Relaxed structures: In2Ga5As2Sb5

Biaxial strain was applied to In2Ga5As2Sb5 in the (100) plane. Positive strain is tensile. Indices refer to the conventional cell of the ordered crystal (Cm). The atoms and the rest of the lattice relaxed, so that the only stress is the imposed one.

In2Ga5As2Sb5 (Cm), -1% biaxial strain in the (100) plane, relaxed in PBEsol (VASP):
{"group": "Cm", "cell": {"a": 18.84, "b": 4.273, "c": 10.467, "beta": 111.59}, "sites": [["As", "2a", 0.2199, 0.5, 0.9011], ["As", "2a", 0.4246, 0, 0.0178], ["Ga", "2a", 0.0876, 0.5, 0.7304], ["Ga", "2a", 0.146, 0, 0.4299], ["Ga", "2a", 0.203, 0.5, 0.123], ["Ga", "2a", 0.2858, 0, 0.8753], ["Ga", "2a", 0.4904, 0.5, 0.9953], ["In", "2a", 0.3631, 0.5, 0.5778], ["In", "2a", 0.4282, 0, 0.2708], ["Sb", "2a", 0.014, 0, 0.7621], ["Sb", "2a", 0.0762, 0.5, 0.4706], ["Sb", "2a", 0.1343, 0, 0.1709], ["Sb", "2a", 0.2826, 0, 0.6221], ["Sb", "2a", 0.3441, 0.5, 0.3028]]}

In2Ga5As2Sb5 (Cm), -0.5% biaxial strain in the (100) plane, relaxed in PBEsol (VASP):
{"group": "Cm", "cell": {"a": 18.782, "b": 4.295, "c": 10.52, "beta": 111.63}, "sites": [["As", "2a", 0.2199, 0.5, 0.9012], ["As", "2a", 0.4249, 0, 0.0181], ["Ga", "2a", 0.0873, 0.5, 0.7299], ["Ga", "2a", 0.1458, 0, 0.4298], ["Ga", "2a", 0.2031, 0.5, 0.1228], ["Ga", "2a", 0.2857, 0, 0.8751], ["Ga", "2a", 0.4905, 0.5, 0.9952], ["In", "2a", 0.3627, 0.5, 0.5773], ["In", "2a", 0.428, 0, 0.2701], ["Sb", "2a", 0.014, 0, 0.7623], ["Sb", "2a", 0.0762, 0.5, 0.4708], ["Sb", "2a", 0.1347, 0, 0.1715], ["Sb", "2a", 0.2827, 0, 0.6224], ["Sb", "2a", 0.3444, 0.5, 0.3034]]}

In2Ga5As2Sb5 (Cm), +0.5% biaxial strain in the (100) plane, relaxed in PBEsol (VASP):
{"group": "Cm", "cell": {"a": 18.67, "b": 4.338, "c": 10.626, "beta": 111.73}, "sites": [["As", "2a", 0.22, 0.5, 0.9015], ["As", "2a", 0.4254, 0, 0.0189], ["Ga", "2a", 0.0868, 0.5, 0.7294], ["Ga", "2a", 0.1453, 0, 0.4294], ["Ga", "2a", 0.2032, 0.5, 0.1224], ["Ga", "2a", 0.2856, 0, 0.8747], ["Ga", "2a", 0.4907, 0.5, 0.995], ["In", "2a", 0.3619, 0.5, 0.5764], ["In", "2a", 0.4277, 0, 0.269], ["Sb", "2a", 0.014, 0, 0.7626], ["Sb", "2a", 0.0763, 0.5, 0.4713], ["Sb", "2a", 0.1353, 0, 0.1724], ["Sb", "2a", 0.2828, 0, 0.6229], ["Sb", "2a", 0.345, 0.5, 0.3042]]}

In2Ga5As2Sb5 (Cm), +1% biaxial strain in the (100) plane, relaxed in PBEsol (VASP):
{"group": "Cm", "cell": {"a": 18.616, "b": 4.36, "c": 10.679, "beta": 111.78}, "sites": [["As", "2a", 0.22, 0.5, 0.9017], ["As", "2a", 0.4256, 0, 0.0192], ["Ga", "2a", 0.0866, 0.5, 0.7292], ["Ga", "2a", 0.1451, 0, 0.4292], ["Ga", "2a", 0.2032, 0.5, 0.1222], ["Ga", "2a", 0.2855, 0, 0.8745], ["Ga", "2a", 0.4908, 0.5, 0.9949], ["In", "2a", 0.3616, 0.5, 0.5759], ["In", "2a", 0.4275, 0, 0.2685], ["Sb", "2a", 0.0139, 0, 0.7628], ["Sb", "2a", 0.0764, 0.5, 0.4715], ["Sb", "2a", 0.1356, 0, 0.1728], ["Sb", "2a", 0.2829, 0, 0.6231], ["Sb", "2a", 0.3453, 0.5, 0.3046]]}

In2Ga5As2Sb5 (Cm), +1% biaxial strain in the (100) plane, other dimensions held, relaxed in PBEsol (VASP):
{"group": "Cm", "cell": {"a": 18.751, "b": 4.36, "c": 10.679, "beta": 111.88}, "sites": [["As", "2a", 0.2199, 0.5, 0.9015], ["As", "2a", 0.4255, 0, 0.0191], ["Ga", "2a", 0.0866, 0.5, 0.7294], ["Ga", "2a", 0.1451, 0, 0.4293], ["Ga", "2a", 0.2034, 0.5, 0.1225], ["Ga", "2a", 0.2855, 0, 0.8744], ["Ga", "2a", 0.4909, 0.5, 0.9951], ["In", "2a", 0.3616, 0.5, 0.5762], ["In", "2a", 0.4276, 0, 0.2689], ["Sb", "2a", 0.0138, 0, 0.7626], ["Sb", "2a", 0.0764, 0.5, 0.4714], ["Sb", "2a", 0.1356, 0, 0.1726], ["Sb", "2a", 0.2828, 0, 0.6227], ["Sb", "2a", 0.3453, 0.5, 0.3044]]}
